Relaxed structures: LaPtSn2

In LaPtSn2, one La atom in 8 (15-fold site) was replaced by K or Zr. All runs used one cell of 32 atoms, in which the atoms and the lattice relaxed.

K substituting for La (15-fold site) in LaPtSn2 (P21/m), 1 in 8, relaxed in r2SCAN:
32
Lattice="-2.3523 -8.8378 0 9.3944 0.0039 0 0 0 9.5752" pbc="T T T"
La 2.344 -8.826 0.014
Pt 0.037 -6.23 0.028
Pt 4.659 -6.217 0.031
Sn -0.025 -3.525 0.901
Sn 4.715 -3.511 0.896
Sn 0.003 -7.513 2.394
Sn 4.69 -7.533 2.394
K 7.036 -5.287 2.394
La 2.354 -5.224 2.394
Sn 2.387 -1.481 2.394
Sn 7.008 -1.511 2.394
Sn -0.025 -3.525 3.887
Sn 4.715 -3.511 3.891
La 2.344 -8.826 4.773
Pt 0.037 -6.23 4.76
Pt 4.659 -6.217 4.757
Pt 2.337 -2.629 4.82
La 0.003 -0.005 4.805
Pt 7.049 -2.582 4.851
Sn 7.05 -5.334 5.624
Sn 2.344 -5.304 5.682
Sn -0.116 -7.352 7.181
Sn 4.811 -7.32 7.181
La -0.032 -3.593 7.181
La 4.724 -3.605 7.181
Sn 2.368 -1.325 7.181
Sn 7.022 -1.274 7.181
Sn 2.344 -5.304 8.681
Sn 7.05 -5.334 8.738
Pt 2.337 -2.629 9.543
Pt 7.049 -2.582 9.512
La 0.003 -0.005 9.557

K substituting for La (15-fold site) in LaPtSn2 (P21/m), 1 in 8, relaxed in PBEsol:
32
Lattice="-2.3284 -8.7425 0 9.2993 0.0038 0 0 0 9.5197" pbc="T T T"
La 2.32 -8.734 0.015
Pt 0.033 -6.171 0.041
Pt 4.615 -6.16 0.045
Sn -0.023 -3.485 0.897
Sn 4.666 -3.475 0.892
Sn 4.641 -7.456 2.38
Sn 0.004 -7.441 2.38
La 2.329 -5.167 2.38
K 6.967 -5.229 2.38
Sn 2.354 -1.48 2.38
Sn 6.945 -1.503 2.38
Sn -0.023 -3.485 3.863
Sn 4.666 -3.475 3.867
La 2.32 -8.734 4.745
Pt 0.033 -6.171 4.719
Pt 4.615 -6.16 4.715
Pt 2.315 -2.589 4.806
Pt 6.976 -2.548 4.835
La 0.002 -0.01 4.78
Sn 6.977 -5.275 5.601
Sn 2.321 -5.249 5.652
Sn -0.081 -7.257 7.14
Sn 4.732 -7.227 7.14
La -0.028 -3.555 7.14
La 4.673 -3.562 7.14
Sn 2.337 -1.3 7.14
Sn 6.958 -1.253 7.14
Sn 2.321 -5.249 8.627
Sn 6.977 -5.275 8.678
Pt 6.976 -2.548 9.445
Pt 2.315 -2.589 9.474
La 0.002 -0.01 9.499

K substituting for La (15-fold site) in LaPtSn2 (P21/m), 1 in 8, relaxed in HSE06:
32
Lattice="-2.352 -8.7898 0 9.382 0.0069 0 0 0 9.5506" pbc="T T T"
La 2.337 -8.779 0.016
Pt 0.033 -6.188 0.028
Pt 4.654 -6.174 0.031
Sn -0.026 -3.501 0.901
Sn 4.707 -3.49 0.897
Sn 0.005 -7.474 2.388
Sn 4.68 -7.492 2.388
K 7.027 -5.259 2.388
La 2.349 -5.188 2.388
Sn 2.379 -1.487 2.388
Sn 7.001 -1.513 2.388
Sn -0.026 -3.501 3.875
Sn 4.707 -3.49 3.878
Pt 0.033 -6.188 4.747
Pt 4.654 -6.174 4.744
La 2.337 -8.779 4.759
Pt 2.334 -2.617 4.808
Pt 7.036 -2.57 4.837
La 0.001 -0.009 4.801
Sn 7.038 -5.304 5.615
Sn 2.34 -5.278 5.67
Sn -0.081 -7.295 7.163
Sn 4.777 -7.263 7.163
La -0.033 -3.58 7.163
La 4.714 -3.583 7.163
Sn 2.351 -1.315 7.163
Sn 7.019 -1.263 7.163
Sn 2.34 -5.278 8.656
Sn 7.038 -5.304 8.711
Pt 2.334 -2.617 9.518
Pt 7.036 -2.57 9.489
La 0.001 -0.009 9.525

Zr substituting for La (15-fold site) in LaPtSn2 (P21/m), 1 in 8, relaxed in r2SCAN:
32
Lattice="-2.3135 -8.8988 0 9.3022 -0.0126 0 0 0 9.4608" pbc="T T T"
Pt 4.658 -6.255 0.043
La 0.001 -0.044 0.007
Pt 0 -6.239 0.057
Sn -0.029 -3.555 0.911
Sn 4.695 -3.592 0.898
Sn -0.202 -7.54 2.365
Sn 4.885 -7.504 2.365
La 2.327 -5.353 2.365
Zr 7.002 -5.306 2.365
Sn 2.43 -1.458 2.365
Sn 6.857 -1.407 2.365
Sn -0.029 -3.555 3.82
Sn 4.695 -3.592 3.833
Pt 4.658 -6.255 4.688
Pt 0 -6.239 4.673
Pt 6.986 -2.63 4.742
La 0.001 -0.044 4.724
La 4.643 -0.012 4.741
Pt 2.334 -2.71 4.753
Sn 6.986 -5.31 5.508
Sn 2.326 -5.406 5.621
Sn -0.26 -7.407 7.096
Sn 4.928 -7.416 7.096
La 0.012 -3.594 7.096
La 4.65 -3.638 7.096
Sn 2.387 -1.323 7.096
Sn 6.925 -1.321 7.096
Sn 2.326 -5.406 8.571
Sn 6.986 -5.31 8.683
Pt 2.334 -2.71 9.438
Pt 6.986 -2.63 9.449
La 4.643 -0.012 9.45

Zr substituting for La (15-fold site) in LaPtSn2 (P21/m), 1 in 8, relaxed in PBEsol:
32
Lattice="-2.2962 -8.7962 0 9.2181 -0.0088 0 0 0 9.4031" pbc="T T T"
La 0.002 -0.037 0.001
Pt -0.004 -6.171 0.072
Pt 4.615 -6.189 0.056
Sn -0.023 -3.505 0.907
Sn 4.643 -3.545 0.891
Sn -0.222 -7.467 2.351
Sn 4.866 -7.432 2.351
La 2.305 -5.303 2.351
Zr 6.937 -5.207 2.351
Sn 2.413 -1.458 2.351
Sn 6.782 -1.409 2.351
Sn -0.023 -3.505 3.795
Sn 4.643 -3.545 3.81
Pt -0.004 -6.171 4.63
Pt 4.615 -6.189 4.646
La 2.306 -8.799 4.722
Pt 2.311 -2.662 4.741
Pt 6.921 -2.597 4.727
La 0.002 -0.037 4.7
Sn 6.921 -5.256 5.496
Sn 2.303 -5.345 5.589
Sn -0.209 -7.307 7.052
Sn 4.837 -7.32 7.052
La 0.012 -3.554 7.052
La 4.602 -3.598 7.052
Sn 2.363 -1.3 7.052
Sn 6.857 -1.303 7.052
Sn 2.303 -5.345 8.516
Sn 6.921 -5.256 8.609
La 2.306 -8.799 9.382
Pt 2.311 -2.662 9.364
Pt 6.921 -2.597 9.378

Zr substituting for La (15-fold site) in LaPtSn2 (P21/m), 1 in 8, relaxed in HSE06:
32
Lattice="-2.3083 -8.8538 0 9.2773 -0.0115 0 0 0 9.4383" pbc="T T T"
Pt 4.651 -6.219 0.047
La 0.001 -0.033 0.003
Pt -0.005 -6.2 0.061
Sn 4.679 -3.569 0.896
Sn -0.027 -3.53 0.909
Sn -0.2 -7.505 2.36
Sn 4.87 -7.472 2.36
La 2.321 -5.325 2.36
Zr 6.979 -5.263 2.36
Sn 2.403 -1.466 2.36
Sn 6.858 -1.422 2.36
Sn 4.679 -3.569 3.823
Sn -0.027 -3.53 3.81
Pt -0.005 -6.2 4.658
Pt 4.651 -6.219 4.673
Pt 2.329 -2.695 4.743
Pt 6.964 -2.626 4.735
La 0.001 -0.033 4.716
La 4.632 -0.013 4.736
Sn 6.966 -5.292 5.512
Sn 2.321 -5.38 5.608
Sn -0.215 -7.357 7.079
Sn 4.866 -7.368 7.079
La 0.014 -3.581 7.079
La 4.635 -3.617 7.079
Sn 2.37 -1.317 7.079
Sn 6.919 -1.32 7.079
Sn 2.321 -5.38 8.549
Sn 6.966 -5.292 8.645
Pt 2.329 -2.695 9.415
Pt 6.964 -2.626 9.423
La 4.632 -0.013 9.422
